Relaxed structures: Ti3NiSi4

In Ti3NiSi4 at 7.5 GPa, every Ti atom was replaced by Zr or Hf. Each began in the structure of Ti3NiSi4, and the atoms and the lattice relaxed at 7.5 GPa within its symmetry.

Zr3NiSi4 (Pm), at 7.5 GPa, relaxed in PBEsol (VASP):
{"group": "Pm", "cell": {"a": 5.087, "b": 3.78, "c": 6.523, "beta": 100.96}, "sites": [["Ni", "1b", 0.4583, 0.5, 0.5967], ["Si", "1a", 0.2129, 0, 0.5262], ["Si", "1a", 0.2874, 0, 0.9463], ["Si", "1b", 0.5772, 0.5, 0.022], ["Si", "1b", 0.9272, 0.5, 0.5703], ["Zr", "1a", 0.6487, 0, 0.3222], ["Zr", "1a", 0.776, 0, 0.8144], ["Zr", "1b", 0.1123, 0.5, 0.2019]]}

Hf3NiSi4 (Pm), at 7.5 GPa, relaxed in PBEsol (VASP):
{"group": "Pm", "cell": {"a": 5.035, "b": 3.76, "c": 6.469, "beta": 101.24}, "sites": [["Hf", "1a", 0.6518, 0, 0.3225], ["Hf", "1a", 0.7721, 0, 0.8166], ["Hf", "1b", 0.1106, 0.5, 0.2015], ["Ni", "1b", 0.4627, 0.5, 0.5914], ["Si", "1a", 0.2152, 0, 0.5233], ["Si", "1a", 0.2831, 0, 0.9487], ["Si", "1b", 0.5758, 0.5, 0.0232], ["Si", "1b", 0.9287, 0.5, 0.5729]]}
